Relaxed structures: OsP2

Films of OsP2 with (010) faces were cut to different thicknesses. Each has the bulk's composition, and bare surfaces. The in-plane lattice was held at the bulk's, and all atoms relaxed.

The (010) surface of OsP2 (Pnnm), 5.9 Å film, relaxed in r2SCAN (our DFT code):
6
Lattice="2.9426 0 0 0 5.1006 0 0 0 17.4573" pbc="T T F"
P 1.471 3.404 6.48
Os 0 5.065 7.375
P 1.471 1.732 7.985
P 0 4.282 9.472
Os 1.471 2.515 10.082
P 0 0.854 10.978

The (010) surface of OsP2 (Pnnm), 5.9 Å film, relaxed in PBEsol (VASP):
6
Lattice="2.9143 0 0 0 5.0982 0 0 0 17.4573" pbc="T T F"
P 1.457 3.398 6.479
Os 0 5.065 7.367
P 1.457 1.734 7.995
P 0 4.283 9.462
Os 1.457 2.516 10.09
P 0 0.848 10.978
